Relaxed structures from a DFT study of interstitial Co in SrTiO3 (Pm-3m)

They can include metastable forms and reference structures, such as a clean host or a free molecule. Learned potentials proposed many of the starting structures, and made any amorphous part.

A periodic cell (CoO36Sr12Ti12, charge +3, atomic moments summing to 2 μB), relaxed in r2SCAN:
61
Lattice="3.9067 7.8133 3.9067 3.9067 3.9067 -7.8133 -3.9067 7.8133 -3.9067" pbc="T T T"
Ti 1.949 9.689 -9.691
Ti 1.952 13.742 -9.699
Sr -0.034 11.734 -7.853
Sr 0.005 7.786 -7.789
Sr 3.869 7.764 -7.808
O 1.864 9.83 -7.843
O 1.986 13.615 -7.84
Sr 3.883 15.648 -7.807
O 3.895 9.732 -5.997
Ti 1.937 5.852 -5.866
O 1.977 7.82 -5.891
Ti -1.973 9.834 -5.949
Ti 1.955 9.801 -5.864
O 5.762 11.72 -5.903
O 0.003 13.6 -5.906
Ti 1.942 13.664 -5.866
Ti 5.817 13.671 -5.9
O 1.882 15.612 -5.903
O 3.873 17.575 -5.942
O 3.899 5.84 -5.85
O -0.002 9.761 -5.793
O 1.991 11.726 -5.831
O 3.871 13.735 -5.829
O -1.97 7.801 -5.723
Sr 0.01 3.943 -3.925
O 1.952 5.827 -3.899
O -1.914 5.996 -3.917
Co -1.97 7.808 -3.915
Sr 0.54 7.837 -3.894
Sr 3.935 7.812 -3.909
O -2.026 9.62 -3.912
O 5.712 9.739 -3.925
O 2.069 9.784 -3.904
Sr -0.005 11.687 -3.927
Sr 3.849 11.707 -3.918
Sr 7.241 11.685 -3.93
O 1.888 13.722 -3.894
O 5.829 13.697 -3.927
O 2.008 17.507 -3.892
O -1.973 7.815 -2.106
O -0.001 9.739 -2.033
Ti 5.831 9.714 -1.964
Ti 1.924 13.593 -2.036
O 3.882 13.685 -1.978
O 1.923 3.871 -1.911
O -0.005 5.873 -1.91
Ti 1.974 5.852 -1.926
O 2.02 7.801 -1.926
Ti 1.973 9.77 -1.91
O 1.927 11.737 -1.909
O 5.802 11.708 -1.937
O -0.032 13.688 -1.888
O 3.885 9.792 -1.832
O 2.023 5.84 -0.012
Sr 0.01 7.811 -0.017
Sr 3.868 7.806 0.003
O 1.852 9.775 -0.003
O 1.948 3.878 1.894
Ti 1.905 5.847 1.897
O 3.877 9.743 1.896
O 1.949 11.745 1.896

A periodic cell (CoO36Sr12Ti12, charge +1), relaxed in r2SCAN:
61
Lattice="3.9067 7.8133 3.9067 3.9067 3.9067 -7.8133 -3.9067 7.8133 -3.9067" pbc="T T T"
O -0.042 9.881 -9.802
Ti 1.933 9.756 -9.731
Ti 1.941 13.679 -9.73
Sr 0 7.81 -7.782
Sr 3.884 7.791 -7.798
O -1.94 9.758 -7.812
O 1.898 9.828 -7.839
Sr -0.025 11.729 -7.792
O 1.939 13.607 -7.845
Sr 3.882 15.645 -7.792
O 3.888 9.847 -5.956
O 3.88 5.728 -5.884
O 2.062 7.82 -5.877
O 5.739 7.781 -5.878
Ti 5.829 9.746 -5.867
Ti -1.951 9.78 -5.851
Ti 1.967 9.804 -5.864
O 3.871 13.608 -5.872
Ti 5.832 13.699 -5.87
O 2.012 15.621 -5.896
O 5.734 15.656 -5.86
Ti 1.939 5.867 -5.838
O -0.016 5.996 -5.834
O 0.005 9.663 -5.831
O 1.861 11.718 -5.836
Ti 1.943 13.673 -5.826
Co -1.977 7.792 -4
Sr 0.004 3.935 -3.884
O -1.961 5.875 -3.907
O 1.982 5.854 -3.901
Sr 0.459 7.844 -3.872
Sr 3.95 7.818 -3.869
O -1.981 9.712 -3.923
O 2.044 9.775 -3.906
O 5.737 9.752 -3.925
Sr 0.008 11.713 -3.887
Sr 3.836 11.727 -3.9
Sr 7.307 11.708 -3.867
O 1.933 13.675 -3.909
O 5.784 13.693 -3.919
O -1.832 7.809 -2.084
O -0.042 2.052 -1.959
O 2.04 3.888 -1.954
O 3.909 5.925 -1.963
O 0.009 9.861 -1.987
O 2.044 11.735 -1.96
O 1.807 15.63 -2.003
O 0.005 5.761 -1.93
Ti 1.96 5.841 -1.898
O 1.913 7.809 -1.882
O 3.893 9.673 -1.872
Ti 5.829 9.742 -1.897
Ti 1.968 9.809 -1.898
O 5.69 11.723 -1.946
O -0.039 13.579 -1.912
Ti 1.947 13.685 -1.937
O 1.987 5.81 0
Sr 0.007 7.826 0
Sr 3.861 7.806 0.025
O 1.904 9.819 0.006
O 1.964 7.817 1.898

A periodic cell (CoO36Sr12Ti12, charge +1, atomic moments summing to 2 μB), relaxed in r2SCAN:
61
Lattice="3.9067 7.8133 3.9067 3.9067 3.9067 -7.8133 -3.9067 7.8133 -3.9067" pbc="T T T"
Ti 1.937 9.739 -9.76
O -0.036 9.887 -9.834
Ti 1.939 13.695 -9.749
O 1.823 7.823 -9.645
Sr -0.013 7.81 -7.767
Sr 3.876 7.795 -7.803
O 1.881 9.862 -7.829
Sr -0.018 11.735 -7.823
O 1.925 13.583 -7.844
Sr 3.87 15.641 -7.796
O 3.887 9.858 -5.981
O 3.886 5.73 -5.919
O 2.053 7.819 -5.919
Ti 5.813 9.744 -5.87
Ti 1.96 9.805 -5.889
O 3.872 13.593 -5.893
Ti 5.819 13.708 -5.878
O 2.02 15.624 -5.945
Ti 1.935 5.868 -5.841
O -0.023 5.998 -5.795
O 5.743 7.8 -5.773
O -0.001 9.658 -5.798
Ti -1.959 9.802 -5.833
O 1.853 11.72 -5.793
Ti 1.942 13.676 -5.831
Co -1.974 7.762 -3.976
Sr 0.015 3.928 -3.887
O 2.013 5.907 -3.904
Sr 3.958 7.818 -3.866
Sr 0.516 7.854 -3.871
O 2.078 9.731 -3.903
O 5.706 9.804 -3.924
O -1.971 9.912 -3.919
Sr 0.011 11.71 -3.891
Sr 3.825 11.724 -3.918
Sr 7.259 11.71 -3.881
O 5.747 13.637 -3.907
O 1.951 13.728 -3.912
O 1.988 17.514 -3.906
O 2.043 3.9 -2.061
O -1.824 7.808 -2.063
O 2.04 11.723 -2.058
O -0.035 2.049 -1.951
O 0.007 9.855 -1.99
O 1.804 15.631 -1.96
O -0.001 5.762 -1.936
Ti 1.97 5.838 -1.904
O 3.909 5.938 -1.943
Ti 5.833 9.738 -1.887
Ti 1.977 9.81 -1.91
O 5.705 11.723 -1.903
O -0.033 13.588 -1.908
Ti 1.936 13.658 -1.928
O 1.905 7.811 -1.834
O 3.896 9.67 -1.846
O 1.988 5.738 -0.003
Sr -0.015 7.832 -0.024
Sr 3.886 7.804 0.039
O 1.906 9.897 0.009
O 1.943 13.478 0.006
O 1.975 7.817 1.85

A periodic cell (CoO36Sr12Ti12, charge +2, atomic moments summing to 1 μB), relaxed in r2SCAN:
61
Lattice="3.9067 7.8133 3.9067 3.9067 3.9067 -7.8133 -3.9067 7.8133 -3.9067" pbc="T T T"
Ti 1.948 9.707 -9.732
Ti 1.953 13.709 -9.742
Sr 0 7.794 -7.79
Sr 3.868 7.769 -7.817
O 1.866 9.827 -7.843
Sr -0.029 11.727 -7.85
O 1.984 13.62 -7.841
Sr 3.874 15.64 -7.809
O 3.898 9.724 -6.001
O 3.897 5.836 -5.856
Ti 1.938 5.854 -5.866
O 1.976 7.816 -5.897
Ti 5.809 9.744 -5.908
Ti -1.972 9.816 -5.908
Ti 1.957 9.8 -5.888
O 5.756 11.721 -5.903
O 0.005 13.594 -5.908
Ti 1.941 13.666 -5.866
Ti 5.816 13.676 -5.9
O 1.87 15.614 -5.9
O 3.862 17.563 -5.934
O -1.968 7.812 -5.752
O 0.009 9.773 -5.801
O 2.003 11.723 -5.835
O 3.869 13.741 -5.826
Sr 0.01 3.938 -3.916
O 1.957 5.839 -3.905
O -1.925 5.899 -3.905
Co -1.969 7.808 -3.916
Sr 0.513 7.838 -3.899
Sr 3.949 7.802 -3.917
O -2.016 9.716 -3.924
O 5.705 9.749 -3.919
O 2.075 9.774 -3.91
Sr 0.005 11.695 -3.923
Sr 3.835 11.718 -3.91
Sr 7.268 11.683 -3.925
O 1.89 13.714 -3.893
O 5.825 13.684 -3.923
O 2.007 17.511 -3.893
O -1.976 7.804 -2.08
O 0.006 9.727 -2.041
O -1.95 11.694 -1.981
Ti 1.925 13.626 -1.991
O 3.884 13.689 -1.971
O 1.921 3.878 -1.948
Ti 1.973 5.846 -1.927
O 0.006 5.871 -1.908
O 2.026 7.801 -1.925
Ti 5.829 9.719 -1.939
Ti 1.975 9.778 -1.919
O 1.917 11.734 -1.941
O 5.803 11.71 -1.931
O -0.039 13.701 -1.88
O 3.883 9.799 -1.828
O 2.03 5.828 -0.011
Sr -0.004 7.809 -0.026
Sr 3.883 7.806 0.012
O 1.844 9.786 -0.004
O 3.865 9.745 1.894
O 1.95 11.738 1.932

A periodic cell (CoO36Sr12Ti12, charge +2, atomic moments summing to 2.9 μB), relaxed in r2SCAN:
61
Lattice="3.9067 7.8133 3.9067 3.9067 3.9067 -7.8133 -3.9067 7.8133 -3.9067" pbc="T T T"
O 1.965 7.82 -9.709
Ti 1.948 9.683 -9.729
Ti 1.955 13.741 -9.735
O 1.976 15.613 -9.723
Sr -0.019 11.732 -7.859
Sr -0.009 7.79 -7.782
Sr 3.876 7.769 -7.816
O 1.877 9.856 -7.84
O 1.974 13.593 -7.838
Sr 3.882 15.648 -7.806
O 3.9 9.714 -5.998
Ti 1.94 5.855 -5.867
O 3.899 5.855 -5.87
O 1.956 7.814 -5.929
Ti -1.974 9.84 -5.912
Ti 1.955 9.803 -5.892
Ti 5.81 9.752 -5.908
O 5.756 11.721 -5.934
O 0.002 13.589 -5.897
Ti 1.94 13.668 -5.866
Ti 5.812 13.674 -5.898
O 1.863 15.613 -5.931
O 3.863 17.549 -5.926
O 1.917 3.895 -5.808
O 0.009 9.786 -5.809
O 2.009 11.722 -5.804
O 3.871 13.746 -5.837
O -1.947 7.811 -5.745
Sr 0.002 3.94 -3.917
O 1.974 5.875 -3.91
Co -1.97 7.808 -3.914
Sr 0.533 7.841 -3.898
Sr 3.954 7.812 -3.917
O 2.082 9.742 -3.912
O -1.998 9.834 -3.923
O 5.699 9.781 -3.917
Sr -0.003 11.688 -3.927
Sr 3.83 11.711 -3.911
Sr 7.251 11.68 -3.929
O 5.806 13.646 -3.919
O 1.9 13.743 -3.896
O 1.996 17.479 -3.895
O -1.997 7.805 -2.082
O 1.907 3.889 -2.026
O 0.003 9.71 -2.031
O 1.897 11.723 -2.012
Ti 1.925 13.595 -1.998
O 3.881 13.667 -1.959
Ti 1.975 5.848 -1.93
O 0.002 5.886 -1.922
O 2.026 7.801 -1.895
Ti 5.831 9.719 -1.934
Ti 1.976 9.77 -1.919
O -0.037 13.718 -1.891
O 3.881 9.809 -1.831
O 2.016 5.776 -0.014
Sr -0.017 7.814 -0.033
Sr 3.896 7.801 0.021
O 1.857 9.838 -0.002
O 1.966 13.595 0.002
O 3.87 9.731 1.906

A periodic cell (CoO36Sr12Ti12, charge +4, atomic moments summing to 2.9 μB), relaxed in r2SCAN:
61
Lattice="3.9067 7.8133 3.9067 3.9067 3.9067 -7.8133 -3.9067 7.8133 -3.9067" pbc="T T T"
Ti 1.947 9.664 -9.662
Ti 1.958 13.764 -9.677
Sr 3.864 7.78 -7.802
O 1.879 9.832 -7.836
Sr -0.036 11.737 -7.842
O 1.965 13.607 -7.84
Sr 3.874 15.635 -7.796
O 3.896 9.733 -5.969
Ti -1.973 9.859 -5.979
O 3.914 5.82 -5.89
Ti 1.939 5.853 -5.866
O 1.987 7.817 -5.891
Ti 1.958 9.807 -5.852
O 5.759 11.719 -5.901
O 0.001 13.607 -5.884
Ti 1.941 13.666 -5.867
O 3.873 13.728 -5.85
Ti 5.81 13.664 -5.9
O 1.891 15.61 -5.904
O 3.887 17.582 -5.936
O -0.04 5.89 -5.844
O -0.014 9.754 -5.799
O 1.983 11.726 -5.83
O -1.966 7.809 -5.676
Sr 0.013 3.928 -3.931
O 1.98 5.827 -3.902
O -1.941 6.043 -3.909
Co -1.97 7.808 -3.914
Sr 0.557 7.828 -3.899
Sr 3.948 7.819 -3.907
O -2 9.573 -3.919
O 5.73 9.735 -3.928
O 2.05 9.787 -3.901
Sr 0.004 11.7 -3.937
Sr 3.837 11.702 -3.92
Sr 7.222 11.693 -3.927
O 1.909 13.729 -3.894
O 5.801 13.696 -3.926
Sr 3.915 15.598 -3.893
O 1.995 17.505 -3.899
O -1.976 7.807 -2.152
Ti 1.92 13.572 -2.057
O -0.014 9.719 -2.029
Ti 5.828 9.713 -1.975
O -1.947 11.693 -2.027
O 1.916 3.876 -1.906
O -0.017 5.89 -1.945
Ti 1.978 5.857 -1.927
O 2.023 7.803 -1.927
Ti 1.977 9.762 -1.906
O 3.885 9.789 -1.859
O 1.915 11.737 -1.895
O 5.792 11.707 -1.937
O -0.018 13.709 -1.893
O 2 5.845 -0.013
Sr 0.013 7.807 -0.001
Sr 3.865 7.809 -0.013
O 1.874 9.771 -0.002
Ti 1.902 5.854 1.892
O 3.89 9.725 1.93
O 1.957 11.739 1.891

A periodic cell (CoO36Sr12Ti12, charge +5), relaxed in r2SCAN:
61
Lattice="3.9067 7.8133 3.9067 3.9067 3.9067 -7.8133 -3.9067 7.8133 -3.9067" pbc="T T T"
Ti 1.947 9.667 -9.667
Ti 1.967 13.758 -9.683
Sr 3.871 7.779 -7.804
O 1.874 9.823 -7.829
Sr -0.036 11.74 -7.836
O 1.961 13.62 -7.84
Sr 3.879 15.634 -7.8
O 3.891 9.736 -5.97
Ti -1.974 9.856 -5.975
O 3.915 5.815 -5.896
Ti 1.938 5.852 -5.866
O 1.994 7.813 -5.891
O 5.76 11.715 -5.902
O 0.002 13.616 -5.883
Ti 1.941 13.665 -5.867
O 3.872 13.719 -5.851
Ti 5.8 13.661 -5.899
O 1.907 15.615 -5.898
O 3.894 17.593 -5.937
O -0.041 5.895 -5.838
O -0.022 9.744 -5.798
Ti 1.967 9.799 -5.849
O 1.967 11.722 -5.836
O -1.961 7.806 -5.681
Sr 0.006 3.929 -3.929
O 1.984 5.828 -3.907
O -1.936 6.042 -3.904
Co -1.97 7.808 -3.914
Sr 0.553 7.831 -3.888
Sr 3.95 7.823 -3.902
O -2.005 9.575 -3.924
O 5.733 9.732 -3.927
O 2.048 9.79 -3.901
Sr -0.001 11.701 -3.934
Sr 3.834 11.697 -3.925
Sr 7.228 11.69 -3.938
O 1.914 13.716 -3.894
O 5.799 13.695 -3.921
Sr 3.914 15.595 -3.899
O 1.999 17.515 -3.906
O -1.98 7.81 -2.148
Ti 1.91 13.578 -2.052
O -0.026 5.893 -1.954
O -0.018 9.718 -2.027
Ti 5.819 9.717 -1.979
O -1.951 11.697 -2.024
O 1.922 3.882 -1.914
Ti 1.989 5.861 -1.927
O 2.021 7.807 -1.925
Ti 1.979 9.763 -1.908
O 3.89 9.787 -1.859
O 1.919 11.732 -1.897
O 5.785 11.712 -1.938
O -0.014 13.71 -1.895
O 1.988 5.845 -0.017
Sr 0.018 7.81 0.001
Sr 3.86 7.805 -0.015
O 1.886 9.771 0.003
Ti 1.898 5.853 1.895
O 3.899 9.722 1.939
O 1.951 11.734 1.9

A periodic cell (CoO36Sr12Ti12, charge +5, atomic moments summing to 3.7 μB), relaxed in r2SCAN:
61
Lattice="3.9067 7.8133 3.9067 3.9067 3.9067 -7.8133 -3.9067 7.8133 -3.9067" pbc="T T T"
Ti 1.932 9.658 -9.667
Ti 1.931 13.757 -9.684
Sr 3.849 7.775 -7.811
O 1.896 9.827 -7.84
Sr -0.057 11.728 -7.848
O 1.919 13.609 -7.843
Sr 3.866 15.639 -7.819
Ti -1.998 9.851 -5.981
Ti 1.919 5.843 -5.871
O 3.892 5.804 -5.92
O 1.981 7.813 -5.89
Ti 1.928 9.788 -5.861
O 3.872 9.751 -5.938
O 5.739 11.711 -5.909
O -0.012 13.617 -5.855
Ti 1.92 13.658 -5.871
O 3.855 13.707 -5.885
Ti 5.804 13.662 -5.899
O 1.889 15.602 -5.901
O 3.869 17.57 -5.91
O -0.047 5.893 -5.82
O -0.025 9.754 -5.833
O 1.955 11.723 -5.838
O -1.985 7.804 -5.679
O 1.99 5.826 -3.906
O -1.992 6.037 -3.913
Co -1.978 7.802 -3.917
Sr 0.532 7.814 -3.898
Sr 3.928 7.818 -3.916
O -1.976 9.567 -3.921
O 5.739 9.716 -3.931
O 2.008 9.791 -3.903
Sr -0.025 11.681 -3.923
Sr 3.825 11.686 -3.918
Sr 7.205 11.693 -3.934
O 1.926 13.714 -3.898
O 5.759 13.687 -3.929
Sr 3.898 15.594 -3.893
O 1.947 17.498 -3.901
O -1.983 7.8 -2.156
Ti 1.909 13.566 -2.057
O -0.028 5.876 -1.973
O -0.027 9.727 -1.997
Ti 5.819 9.715 -1.974
O 1.921 3.871 -1.909
Ti 1.943 5.846 -1.933
O 2.012 7.798 -1.929
Ti 1.95 9.755 -1.909
O 3.878 9.759 -1.897
O 1.928 11.73 -1.898
O 5.767 11.7 -1.94
O -0.034 13.69 -1.931
O 1.953 5.84 -0.015
Sr -0.004 7.805 -0.016
Sr 3.845 7.797 -0.005
O 1.891 9.762 -0.005
Sr 3.898 11.732 -0.023
O 1.917 3.874 1.876
Ti 1.891 5.847 1.89
O 1.923 11.731 1.887
O 3.872 9.725 1.952

A periodic cell (CoO78Sr26Ti26, charge +3, atomic moments summing to 1.9 μB), relaxed in r2SCAN:
131
Lattice="11.72 3.9067 0 0 11.72 -3.9067 3.9067 0 11.72" pbc="T T T"
O 1.946 11.722 -2.103
O 1.958 7.832 -2.015
Ti 9.776 9.755 -1.954
O 9.758 11.713 -1.954
O 11.715 13.688 -2.002
O 0.008 5.867 -1.945
O 5.833 7.813 -1.942
Ti 1.96 9.691 -1.87
Ti 5.899 9.739 -1.934
O 7.828 9.725 -1.938
O 3.907 9.791 -1.946
O 5.925 11.715 -1.917
Ti 9.749 13.644 -1.915
O 7.814 13.676 -1.863
O 1.925 1.804 -0.002
Sr 3.945 3.92 0.005
Sr 7.731 3.918 0.006
Sr 11.142 3.896 -0.003
O 1.965 5.898 -0.017
O 5.856 5.862 0.008
O 9.71 5.885 -0.002
Sr 3.938 7.794 0.021
Sr 7.82 7.799 0.012
Sr 11.68 7.814 0.005
O 5.882 9.748 0.008
O 1.925 9.822 -0.02
O 9.766 9.76 0.003
Sr 3.94 11.72 -0.001
Sr 7.822 11.708 0.003
Sr 11.691 11.701 0.022
O 9.812 13.657 0.008
O 3.914 1.933 1.902
O 1.96 3.894 1.879
Ti 1.95 5.906 1.936
O 1.955 7.824 1.922
O 3.906 9.772 1.917
Ti 5.858 9.769 1.925
Ti 9.763 9.769 1.945
O 11.726 9.757 1.94
O 5.859 11.718 1.938
O 7.809 13.672 1.923
Ti 1.959 2.044 2.031
Ti 5.891 1.985 1.982
O 5.866 3.913 1.971
O 9.708 3.912 1.983
O 3.905 5.856 1.956
Ti 5.856 5.878 1.97
O 7.798 5.889 1.976
Ti 9.74 5.888 1.991
O 11.719 5.852 1.956
O 5.842 7.824 1.989
O 9.766 7.817 1.959
Ti 1.953 9.79 1.982
O 7.808 9.764 1.981
O 9.769 11.718 1.964
Ti 9.768 13.674 1.953
O 11.726 13.676 1.982
O 1.986 1.904 3.884
O 5.813 1.969 3.917
Sr 3.928 3.933 3.92
Sr 7.827 3.917 3.913
Sr 11.683 3.913 3.912
O 1.961 5.852 3.881
O 5.854 5.869 3.93
O 9.752 5.874 3.911
Sr 3.888 7.788 3.891
Sr 7.83 7.797 3.898
Sr 11.706 7.83 3.913
O 5.831 9.818 3.928
O 9.783 9.755 3.901
Sr 3.877 11.721 3.906
Sr 7.854 11.714 3.9
Sr 11.71 11.711 3.899
O 9.722 13.692 3.897
O 13.724 13.659 3.894
Ti 5.864 1.932 5.83
O 9.767 3.911 5.847
O 11.728 5.864 5.83
O 13.694 7.804 5.823
Ti 5.858 9.676 5.78
Ti 9.796 9.738 5.821
O 11.738 9.739 5.836
Ti 13.681 9.75 5.841
O 9.827 11.717 5.829
O 13.669 11.715 5.84
Ti 13.647 13.643 5.83
Ti 9.79 13.703 5.82
O 11.722 13.673 5.767
O 1.957 0.003 5.873
O 3.91 1.949 5.894
O 5.861 3.897 5.889
Ti 5.866 5.814 5.875
O 3.911 5.866 5.856
O 7.81 5.87 5.872
Ti 9.773 5.857 5.867
Ti 13.678 5.859 5.887
O 5.857 7.827 5.932
O 9.77 7.811 5.853
O 3.902 9.786 5.909
O 7.817 9.776 5.856
O 5.868 11.719 6.008
O 5.891 1.899 7.832
Sr 3.879 3.927 7.791
Sr 7.846 3.927 7.79
Sr 11.716 3.92 7.809
O 5.851 5.824 7.829
O 9.77 5.867 7.809
O 13.653 5.88 7.803
Sr 3.872 7.8 7.807
Sr 7.856 7.813 7.808
Sr 11.716 7.827 7.801
O 9.826 9.742 7.814
O 13.679 9.766 7.803
O 5.89 9.918 7.814
Co 5.861 11.721 7.812
Sr 8.394 11.731 7.815
Sr 11.806 11.709 7.807
O 9.873 13.694 7.814
O 13.569 13.654 7.81
Ti 5.859 2.03 9.682
O 13.611 3.913 9.729
Ti 13.64 5.888 9.746
O 3.907 1.931 9.757
O 7.819 1.941 9.813
O 5.857 3.89 9.827
O 9.776 3.915 9.766
Ti 5.862 5.861 9.766
O 7.808 5.854 9.756
Ti 9.762 5.872 9.766
O 11.707 5.902 9.75
O 13.703 7.815 9.754

A periodic cell (CoO78Sr26Ti26, charge +1), relaxed in r2SCAN:
131
Lattice="11.72 3.9067 0 0 11.72 -3.9067 3.9067 0 11.72" pbc="T T T"
O 5.948 13.694 -3.897
O 1.905 7.827 -1.956
O 2.006 11.72 -2.017
O 11.701 13.733 -1.973
O 5.897 7.811 -1.935
O 3.925 9.734 -1.947
Ti 5.887 9.747 -1.909
Ti 1.954 9.752 -1.918
O 7.831 9.787 -1.923
Ti 9.774 9.758 -1.94
O 5.88 11.717 -1.9
O 9.807 11.715 -1.946
O 7.814 13.627 -1.876
Ti 9.747 13.651 -1.903
O 1.938 1.913 0.003
Sr 3.922 3.902 0.017
Sr 7.749 3.913 0.015
Sr 11.217 3.908 0.033
O 1.955 5.865 0.002
O 5.862 5.854 0.013
O 9.695 5.882 0.006
Sr 3.913 7.81 0.017
Sr 7.817 7.807 0.022
Sr 11.702 7.801 0.013
O 5.875 9.749 0.02
O 1.94 9.803 -0.009
O 9.775 9.764 0.014
Sr 3.927 11.72 0.006
Sr 7.81 11.712 0.024
Sr 11.717 11.71 0.02
O 9.791 13.659 0.017
O 3.925 1.984 1.933
O 1.916 3.891 1.938
O 1.986 7.816 1.933
O 3.905 9.803 1.942
Ti 1.954 1.974 1.985
Ti 5.882 1.982 2.005
O 5.913 3.914 1.976
O 9.663 3.912 1.986
O 3.904 5.815 1.955
O 11.701 5.81 1.956
Ti 1.953 5.871 1.953
Ti 5.854 5.879 1.977
O 7.795 5.931 1.99
Ti 9.739 5.888 2
O 5.807 7.818 1.974
O 9.799 7.819 1.966
O 7.813 9.735 1.976
Ti 1.954 9.776 1.97
Ti 5.857 9.774 1.974
Ti 9.768 9.772 1.961
O 11.724 9.794 1.962
O 5.888 11.72 1.961
O 9.741 11.719 1.972
O 11.723 13.647 1.972
Ti 9.767 13.675 1.97
O 1.965 1.918 3.896
O 5.835 1.971 3.931
Sr 3.916 3.916 3.922
Sr 7.813 3.917 3.931
Sr 11.701 3.91 3.913
O 1.969 5.86 3.901
O 5.843 5.865 3.928
O 9.756 5.872 3.92
Sr 3.903 7.809 3.917
Sr 7.81 7.819 3.927
Sr 11.722 7.813 3.912
O 5.846 9.769 3.924
O 9.777 9.756 3.912
Sr 3.89 11.723 3.93
Sr 7.835 11.719 3.931
Sr 11.721 11.713 3.91
O 9.742 13.686 3.906
O 13.699 13.654 3.9
O 13.722 7.806 5.838
Ti 9.796 9.744 5.847
O 11.737 9.701 5.842
O 9.862 11.716 5.849
Ti 9.792 13.697 5.845
O 11.718 13.719 5.796
Ti 13.658 13.65 5.847
O 3.907 1.918 5.882
Ti 5.861 1.952 5.881
O 7.811 1.979 5.856
O 5.83 3.909 5.884
O 9.793 3.908 5.857
O 13.644 3.908 5.882
O 7.81 5.835 5.869
O 3.907 5.901 5.876
Ti 5.861 5.857 5.881
Ti 9.766 5.859 5.881
O 11.721 5.892 5.854
Ti 13.677 5.856 5.877
O 5.895 7.823 5.887
O 9.735 7.809 5.866
O 3.887 9.738 5.894
Ti 5.864 9.752 5.865
O 7.83 9.813 5.872
Ti 13.68 9.755 5.86
O 5.81 11.719 5.864
O 13.623 11.713 5.856
O 5.87 1.949 7.831
Sr 3.907 3.914 7.819
Sr 7.815 3.918 7.819
Sr 11.724 3.918 7.817
O 5.858 5.856 7.83
O 9.758 5.864 7.817
O 13.66 5.882 7.81
Sr 3.895 7.822 7.824
Sr 7.834 7.828 7.829
Sr 11.718 7.823 7.82
O 9.835 9.747 7.824
O 5.872 9.792 7.82
O 13.671 9.766 7.817
Co 5.859 11.712 7.782
Sr 8.315 11.727 7.828
Sr 11.785 11.717 7.832
O 13.584 13.658 7.817
O 13.655 3.911 9.734
O 7.829 1.898 9.8
O 3.887 1.985 9.777
Ti 5.867 1.969 9.766
O 5.905 3.898 9.791
O 9.725 3.912 9.771
O 3.91 5.816 9.777
O 11.703 5.84 9.75
Ti 5.863 5.859 9.778
O 7.81 5.908 9.774
Ti 9.765 5.87 9.78
Ti 13.653 5.883 9.758
O 13.639 7.817 9.766

A periodic cell (CoO78Sr26Ti26, charge +2, atomic moments summing to 1 μB), relaxed in r2SCAN:
131
Lattice="11.72 3.9067 0 0 11.72 -3.9067 3.9067 0 11.72" pbc="T T T"
O 1.941 11.722 -2.074
O 1.96 7.827 -1.974
Ti 9.774 9.757 -1.954
O 9.752 11.714 -1.956
O 11.704 13.682 -1.991
O 0.006 5.871 -1.944
O 5.833 7.812 -1.945
Ti 1.96 9.712 -1.914
Ti 5.894 9.741 -1.927
O 7.828 9.726 -1.94
O 3.917 9.791 -1.94
O 5.925 11.715 -1.916
Ti 9.748 13.647 -1.918
O 7.812 13.678 -1.866
O 1.926 1.906 -0.003
Sr 3.93 3.905 0.004
Sr 7.736 3.916 0.004
Sr 11.17 3.9 -0.004
O 1.965 5.867 -0.012
O 5.854 5.864 0.007
O 9.708 5.883 -0.003
Sr 3.926 7.803 0.013
Sr 7.818 7.802 0.012
Sr 11.691 7.803 0.003
O 5.887 9.745 0.012
O 1.927 9.819 -0.023
O 9.762 9.766 0.003
Sr 3.93 11.722 -0.009
Sr 7.816 11.71 0.008
Sr 11.703 11.708 0.011
O 9.803 13.656 0.009
O 3.921 1.934 1.913
O 1.959 3.897 1.922
Ti 1.95 5.894 1.939
O 1.953 7.821 1.915
O 3.905 9.771 1.919
Ti 5.857 9.772 1.945
Ti 9.763 9.771 1.946
O 11.725 9.758 1.939
O 5.857 11.719 1.937
O 7.809 13.672 1.929
Ti 1.956 2.021 1.99
Ti 5.887 1.984 1.988
O 5.864 3.913 1.964
O 9.708 3.912 1.982
O 3.903 5.858 1.955
Ti 5.853 5.877 1.968
O 7.795 5.888 1.971
Ti 9.74 5.889 1.988
O 11.707 5.857 1.964
O 5.843 7.823 1.991
O 9.761 7.819 1.955
Ti 1.952 9.785 1.96
O 7.809 9.767 1.984
O 9.769 11.718 1.967
Ti 9.767 13.674 1.953
O 11.724 13.677 1.976
O 1.982 1.907 3.882
O 5.818 1.973 3.922
Sr 3.919 3.923 3.915
Sr 7.821 3.917 3.914
Sr 11.694 3.912 3.897
O 1.959 5.865 3.886
O 5.854 5.856 3.926
O 9.743 5.876 3.911
Sr 3.894 7.799 3.896
Sr 7.82 7.806 3.906
Sr 11.713 7.822 3.906
O 5.831 9.815 3.929
O 9.79 9.753 3.901
Sr 3.885 11.72 3.915
Sr 7.84 11.716 3.914
Sr 11.714 11.712 3.897
O 9.729 13.693 3.896
O 13.715 13.655 3.89
O 9.764 3.91 5.845
O 11.724 5.862 5.827
O 13.691 7.806 5.821
Ti 5.859 9.7 5.822
Ti 9.795 9.739 5.824
O 11.738 9.74 5.84
O 7.826 9.772 5.848
Ti 13.68 9.751 5.844
O 9.824 11.717 5.829
O 13.668 11.716 5.848
Ti 13.648 13.645 5.824
Ti 9.788 13.701 5.823
O 11.721 13.671 5.77
Ti 5.862 1.937 5.851
O 3.908 1.951 5.893
O 5.86 3.901 5.897
O 13.676 3.91 5.874
Ti 5.863 5.827 5.873
O 3.91 5.864 5.856
O 7.809 5.87 5.873
Ti 9.77 5.857 5.866
Ti 13.677 5.856 5.867
O 5.854 7.825 5.89
O 9.772 7.81 5.856
O 3.892 9.787 5.898
O 5.87 11.72 5.979
O 5.886 1.902 7.835
Sr 3.889 3.919 7.799
Sr 7.831 3.92 7.8
Sr 11.719 3.918 7.804
O 5.848 5.855 7.824
O 9.771 5.863 7.808
O 13.645 5.883 7.799
Sr 3.884 7.817 7.808
Sr 7.844 7.824 7.809
Sr 11.716 7.825 7.801
O 9.825 9.745 7.814
O 5.886 9.816 7.814
O 13.679 9.764 7.805
Co 5.86 11.721 7.813
Sr 8.363 11.728 7.816
Sr 11.798 11.712 7.808
O 9.869 13.69 7.814
O 13.57 13.659 7.81
Ti 5.857 2.009 9.726
O 13.608 3.913 9.728
Ti 13.643 5.887 9.739
O 3.895 1.931 9.751
O 7.827 1.946 9.803
O 5.853 3.895 9.785
O 9.78 3.915 9.768
Ti 5.861 5.861 9.766
O 7.807 5.851 9.755
Ti 9.761 5.871 9.765
O 11.704 5.902 9.752
O 13.7 7.816 9.757
